Crystal record: VPt3S3Se5 (Cm)

The starting structure is that of PtSe2 (P-3m1), with 3/8 of the Se replaced by S and 1/4 of the Pt replaced by V in one ordered arrangement.

How was it computed?
r2SCAN+D3(BJ): meta-GGA DFT (our DFT code), gave the structure
rVV10: plane-wave DFT (our DFT code), relaxed for itself

Computing times, on virtual CPUs of a shared AMD EPYC server
Method | k-points | One run
r2SCAN+D3(BJ) (our DFT code) | 8×8×8 | 2.6 min on 12 CPUs
r2SCAN+D3(BJ) (GPAW) | 8×8×8 | not given
rVV10 (our DFT code) | 8×8×8 | 2.6 min on 12 CPUs
r2SCAN (our DFT code) | 8×8×8 | 2.4 min on 6 CPUs
HSE06+D3(BJ) (our DFT code) | 5×5×5 | 2.9 min on 12 CPUs
One run is the wall time to compute the 12-atom cell from scratch, at fixed geometry with those k-points, plus any analysis of its bands, orbitals and charges, which differs between methods.

r2SCAN+D3(BJ) tends to overstate a metal's moments. The formation energy's elemental references include the S8 molecule. The density of states is a broadened average over interpolated bands, and can be 20% or more from the value at the Fermi level itself. Bulk VPt3S3Se5 was computed with parallel spins. At its relaxed geometry under rVV10, the lower of two antiparallel starts ends within 15 meV per magnetic atom, so the true order is left open. That test may not hold for r2SCAN+D3(BJ), which finds much larger moments.

Where are the atoms?
Monoclinic, Cm (No. 8), with a = 12.587 Å, b = 3.589 Å, c = 12.442 Å, β = 120.0°
S 2a (0.6095, 0, 0.4770), 2a (0.3807, 0, 0.5205), 2a (0.8799, 0, 0.2829)
V 2a (0.5084, 0, 0.7349)
Se 2a (0.1473, 0, 0.7386), 2a (0.3716, 0, 0.0223), 2a (0.8831, 0, 0.7641), 2a (0.1129, 0, 0.2287), 2a (0.6210, 0, 0.9755)
Pt 2a (0.9952, 0, 0.9961), 2a (0.9992, 0, 0.5042), 2a (0.4912, 0, 0.2551)

What does the calculation predict?
Property | Method and value
Formation energy (eV/atom) | r2SCAN+D3(BJ) gives −0.535, rVV10 gives −0.433
Spin moment per atom (μB) | r2SCAN+D3(BJ) gives 0.10, rVV10 gives 0.09
Volume per atom (Å³) | r2SCAN+D3(BJ) gives 20.28, rVV10 gives 21.06
Density of states within 0.4 eV of E_F (states/eV per atom) | r2SCAN+D3(BJ) gives 0.28, rVV10 gives 0.39

It has no band gap in r2SCAN+D3(BJ), and the states at the Fermi level are mainly Se p and V d.